Relaxed structures: In3Al3As2Sb4

In In3Al3As2Sb4, every As atom was replaced by N or P. Each began in the structure of In3Al3As2Sb4, and the atoms and the lattice relaxed within its symmetry.

In3Al3N2Sb4 (P3m1), relaxed in r2SCAN (VASP):
{"group": "P3m1", "cell": {"a": 4.13, "c": 20.439}, "sites": [["Al", "1a", 0, 0, 0.1869], ["Al", "1a", 0, 0, 0.6974], ["Al", "1b", "1/3", "2/3", 0.003], ["In", "1b", "1/3", "2/3", 0.5085], ["In", "1c", "2/3", "1/3", 0.3023], ["In", "1c", "2/3", "1/3", 0.8144], ["N", "1a", 0, 0, 0.2779], ["N", "1a", 0, 0, 0.788], ["Sb", "1b", "1/3", "2/3", 0.1327], ["Sb", "1b", "1/3", "2/3", 0.6438], ["Sb", "1c", "2/3", "1/3", 0.4422], ["Sb", "1c", "2/3", "1/3", 0.9529]]}

In3Al3N2Sb4 (P3m1), relaxed in PBEsol (VASP):
{"group": "P3m1", "cell": {"a": 4.098, "c": 20.496}, "sites": [["Al", "1a", 0, 0, 0.1882], ["Al", "1a", 0, 0, 0.6981], ["Al", "1b", "1/3", "2/3", 0.0031], ["In", "1b", "1/3", "2/3", 0.5085], ["In", "1c", "2/3", "1/3", 0.3023], ["In", "1c", "2/3", "1/3", 0.8134], ["N", "1a", 0, 0, 0.2791], ["N", "1a", 0, 0, 0.7887], ["Sb", "1b", "1/3", "2/3", 0.1322], ["Sb", "1b", "1/3", "2/3", 0.6431], ["Sb", "1c", "2/3", "1/3", 0.4417], ["Sb", "1c", "2/3", "1/3", 0.9515]]}

In3Al3P2Sb4 (P3m1), relaxed in r2SCAN (VASP):
{"group": "P3m1", "cell": {"a": 4.351, "c": 21.265}, "sites": [["Al", "1a", 0, 0, 0.1708], ["Al", "1a", 0, 0, 0.679], ["Al", "1b", "1/3", "2/3", 0.0023], ["In", "1b", "1/3", "2/3", 0.5043], ["In", "1c", "2/3", "1/3", 0.3185], ["In", "1c", "2/3", "1/3", 0.8269], ["P", "1a", 0, 0, 0.2818], ["P", "1a", 0, 0, 0.79], ["Sb", "1b", "1/3", "2/3", 0.128], ["Sb", "1b", "1/3", "2/3", 0.6367], ["Sb", "1c", "2/3", "1/3", 0.4514], ["Sb", "1c", "2/3", "1/3", 0.9603]]}

In3Al3P2Sb4 (P3m1), relaxed in PBEsol (VASP):
{"group": "P3m1", "cell": {"a": 4.336, "c": 21.184}, "sites": [["Al", "1a", 0, 0, 0.171], ["Al", "1a", 0, 0, 0.6789], ["Al", "1b", "1/3", "2/3", 0.0022], ["In", "1b", "1/3", "2/3", 0.5042], ["In", "1c", "2/3", "1/3", 0.3184], ["In", "1c", "2/3", "1/3", 0.8266], ["P", "1a", 0, 0, 0.2826], ["P", "1a", 0, 0, 0.7904], ["Sb", "1b", "1/3", "2/3", 0.1281], ["Sb", "1b", "1/3", "2/3", 0.6364], ["Sb", "1c", "2/3", "1/3", 0.4512], ["Sb", "1c", "2/3", "1/3", 0.9599]]}

In3Al3P2Sb4 (P3m1), held on the lattice of In3Al3As2Sb4, relaxed in r2SCAN (VASP):
{"group": "P3m1", "cell": {"a": 4.4, "c": 21.488}, "sites": [["Al", "1a", 0, 0, 0.1709], ["Al", "1a", 0, 0, 0.679], ["Al", "1b", "1/3", "2/3", 0.0024], ["In", "1b", "1/3", "2/3", 0.504], ["In", "1c", "2/3", "1/3", 0.3186], ["In", "1c", "2/3", "1/3", 0.8269], ["P", "1a", 0, 0, 0.2816], ["P", "1a", 0, 0, 0.7897], ["Sb", "1b", "1/3", "2/3", 0.1282], ["Sb", "1b", "1/3", "2/3", 0.6367], ["Sb", "1c", "2/3", "1/3", 0.4516], ["Sb", "1c", "2/3", "1/3", 0.9604]]}

In3Al3P2Sb4 (P3m1), held on the lattice of In3Al3As2Sb4, relaxed in PBEsol (VASP):
{"group": "P3m1", "cell": {"a": 4.388, "c": 21.407}, "sites": [["Al", "1a", 0, 0, 0.171], ["Al", "1a", 0, 0, 0.6789], ["Al", "1b", "1/3", "2/3", 0.0023], ["In", "1b", "1/3", "2/3", 0.504], ["In", "1c", "2/3", "1/3", 0.3185], ["In", "1c", "2/3", "1/3", 0.8266], ["P", "1a", 0, 0, 0.2823], ["P", "1a", 0, 0, 0.7901], ["Sb", "1b", "1/3", "2/3", 0.1283], ["Sb", "1b", "1/3", "2/3", 0.6364], ["Sb", "1c", "2/3", "1/3", 0.4516], ["Sb", "1c", "2/3", "1/3", 0.9601]]}
